HfTiZr6Pd4 (I4mm)

HfTiZr6Pd4 was built from HfZr3Pd2 (P4mm) by replacing 50% of the Hf by Ti in an ordered pattern.

Structure relaxed by r2SCAN in our DFT code. Relaxed separately: the hybrid HSE06 (our DFT code) and PBEsol (our DFT code).

Computing times, on virtual CPUs of a shared AMD EPYC server
Method | k-points | One run
r2SCAN (our DFT code) | 6×6×6 | 2.6 min on 1 CPU
r2SCAN (VASP) | 6×6×6 | not given
PBEsol (our DFT code) | 6×6×6 | 88 s on 1 CPU
LAK (VASP) | 6×6×6 | not given
r2SCAN-L (VASP) | 6×6×6 | not given
HISS (our DFT code) | 6×6×6 | 77 s on 12 CPUs
HSE06 (our DFT code) | 6×6×6 | 80 s on 12 CPUs
One run is the wall time to compute the 12-atom cell from scratch, at fixed geometry with those k-points, plus any analysis of its bands, orbitals and charges, which differs between methods.

r2SCAN: This metal's shear constants change too much with the k-mesh or smearing to give. HSE06 tends to make a metal's bands too wide and its moments too large, so a GGA is often nearer to measurement. The density of states is a broadened average over interpolated bands, and can be 20% or more from the value at the Fermi level itself.

The crystal is tetragonal, I4mm (No. 107), with a = 4.656 Å, c = 21.538 Å. Its sites are Zr 2a (0, 0, 0.1535), 2a (0, 0, 0.6551), 4b (0, 1/2, 0.2502), 4b (0, 1/2, 0.4102); Pd 2a (0, 0, 0.3303), 2a (0, 0, 0.8289), 4b (0, 1/2, 0.0726); Ti 2a (0, 0, 0.9985); Hf 2a (0, 0, 0.5016).

At 0 K, PBEsol finds no imaginary vibration at the zone centre. Its r2SCAN energy of mixing from HfZr3Pd2 and TiZr3Pd2 in the P4mm structure is +4 meV/atom.

Property | Method and value
Formation energy (eV/atom) | r2SCAN gives −0.486, HSE06 gives −0.545, PBEsol gives −0.481
Volume per atom (Å³) | r2SCAN gives 19.45, HSE06 gives 19.45, PBEsol gives 18.88
Bulk modulus (GPa) | r2SCAN gives 133, HSE06 gives 133, PBEsol gives 139
Density of states within 0.4 eV of E_F (states/eV per atom) | r2SCAN gives 0.70, HSE06 gives 0.57, PBEsol gives 0.73
Shear modulus (GPa) | HSE06 gives 54, PBEsol gives 53
Debye temperature from elasticity (K) | HSE06 gives 312, PBEsol gives 307

It has no band gap in r2SCAN. It has none in HISS or HSE06 either. The machine-learned potential PET-OMAD-S disagrees on the shear modulus, giving 34 GPa.